Crystal record: TiCo2Pd (P4mm)

TiCo2Pd was built from MnCo2Ni (Pmm2; itself made from NiFe by substitution) by replacing Ni by Pd, then replacing Mn by Ti.

We optimised the atoms and lattice with plane-wave PBE in VASP, keeping the symmetry.

Computing times, on virtual CPUs of a shared Intel Xeon (Granite Rapids) server
Method | k-points | One run
PBE (VASP) | 13×13×5 | 3 min on 1 CPU
One run is the wall time to compute the 4-atom cell from scratch, at fixed geometry with those k-points, plus any analysis of its bands, orbitals and charges, which differs between methods.

The density of states is a broadened average over interpolated bands, and can be 20% or more from the value at the Fermi level itself. The Fermi velocity is from interpolated bands, which at times puts it 10 to 20% too low. Bulk TiCo2Pd was computed with parallel spins. At its relaxed geometry under PBE, one antiparallel start ends within 15 meV per magnetic atom, so the true order is left open.

Formation energy (eV/atom): PBE gives −0.167
Spin moment per atom (μB): PBE gives 0.86
Volume per atom (Å³): PBE gives 13.30
Density of states at E_F (states/eV per atom): PBE gives 1.15
Mean Fermi velocity (10⁵ m/s): PBE gives 2.1

It has no band gap in PBE, and the states at the Fermi level are mainly Co d and Ti d. The machine-learned potential SevenNet-0 has no result, as it relaxes the crystal to another structure.

The crystal is tetragonal (P4mm). Its primitive cell in extended XYZ format, in Å:
4
Lattice="1.9544 0 1.9544 1.9544 0 -1.9544 0 6.9635 0" pbc="T T T"
Ti 0 3.628 0
Co 0 6.773 0
Co 1.954 5.354 0
Pd 1.954 1.653 0